Relaxed structures: Bi3SbSeTe5

Biaxial strain was applied to Bi3SbSeTe5 in the (100) plane. Positive strain is tensile. Indices refer to the conventional cell of the ordered crystal (Cm). The atoms and the rest of the lattice relaxed, so that the only stress is the imposed one.

Bi3SbSeTe5 (Cm), relaxed in PBE+D3(BJ) (VASP):
{"group": "Cm", "cell": {"a": 20.133, "b": 4.312, "c": 7.479, "beta": 96.81}, "sites": [["Bi", "2a", 0.1033, 0, 0.6938], ["Bi", "2a", 0.3992, 0, 0.8008], ["Bi", "2a", 0.4001, 0.5, 0.3008], ["Sb", "2a", 0.1028, 0.5, 0.2053], ["Se", "2a", 0.1765, 0, 0.3812], ["Te", "2a", 0.0019, 0.5, 0.4998], ["Te", "2a", 0.0055, 0, 0.0033], ["Te", "2a", 0.1885, 0.5, 0.9033], ["Te", "2a", 0.3104, 0.5, 0.6026], ["Te", "2a", 0.3118, 0, 0.1092]]}

Bi3SbSeTe5 (Cm), -1% biaxial strain in the (100) plane, relaxed in PBE+D3(BJ) (VASP):
{"group": "Cm", "cell": {"a": 20.357, "b": 4.269, "c": 7.404, "beta": 96.66}, "sites": [["Bi", "2a", 0.1031, 0, 0.6942], ["Bi", "2a", 0.3993, 0, 0.801], ["Bi", "2a", 0.4005, 0.5, 0.301], ["Sb", "2a", 0.1025, 0.5, 0.2048], ["Se", "2a", 0.1762, 0, 0.3809], ["Te", "2a", 0.002, 0.5, 0.4997], ["Te", "2a", 0.0054, 0, 0.0032], ["Te", "2a", 0.1885, 0.5, 0.9033], ["Te", "2a", 0.3106, 0.5, 0.6025], ["Te", "2a", 0.312, 0, 0.1095]]}

Bi3SbSeTe5 (Cm), +1% biaxial strain in the (100) plane, relaxed in PBE+D3(BJ) (VASP):
{"group": "Cm", "cell": {"a": 19.924, "b": 4.355, "c": 7.554, "beta": 97.03}, "sites": [["Bi", "2a", 0.1002, 0, 0.6996], ["Bi", "2a", 0.1009, 0.5, 0.1995], ["Bi", "2a", 0.3966, 0.5, 0.3064], ["Sb", "2a", 0.3969, 0, 0.794], ["Se", "2a", 0.3233, 0.5, 0.6182], ["Te", "2a", 0.1883, 0.5, 0.8916], ["Te", "2a", 0.1897, 0, 0.3978], ["Te", "2a", 0.3116, 0, 0.0962], ["Te", "2a", 0.4943, 0.5, 0.9967], ["Te", "2a", 0.4982, 0, 0.5]]}

Bi3SbSeTe5 (Cm), +2% biaxial strain in the (100) plane, relaxed in PBE+D3(BJ) (VASP):
{"group": "Cm", "cell": {"a": 19.701, "b": 4.398, "c": 7.629, "beta": 97.17}, "sites": [["Bi", "2a", 0.1005, 0, 0.6998], ["Bi", "2a", 0.101, 0.5, 0.1996], ["Bi", "2a", 0.3963, 0.5, 0.307], ["Sb", "2a", 0.3965, 0, 0.7935], ["Se", "2a", 0.3231, 0.5, 0.618], ["Te", "2a", 0.1885, 0.5, 0.8916], ["Te", "2a", 0.19, 0, 0.3977], ["Te", "2a", 0.3117, 0, 0.0964], ["Te", "2a", 0.4942, 0.5, 0.9965], ["Te", "2a", 0.4982, 0, 0.4999]]}

Bi3SbSeTe5 (Cm), +2% biaxial strain in the (100) plane, other dimensions held, relaxed in PBE+D3(BJ) (VASP):
{"group": "Cm", "cell": {"a": 20.15, "b": 4.398, "c": 7.629, "beta": 97.0}, "sites": [["Bi", "2a", 0.0995, 0.5, 0.1987], ["Bi", "2a", 0.0995, 0, 0.6992], ["Bi", "2a", 0.3974, 0.5, 0.3066], ["Sb", "2a", 0.3979, 0, 0.7948], ["Se", "2a", 0.3262, 0.5, 0.6196], ["Te", "2a", 0.1861, 0.5, 0.8915], ["Te", "2a", 0.1869, 0, 0.3957], ["Te", "2a", 0.3137, 0, 0.097], ["Te", "2a", 0.4945, 0.5, 0.9969], ["Te", "2a", 0.4982, 0, 0.5001]]}
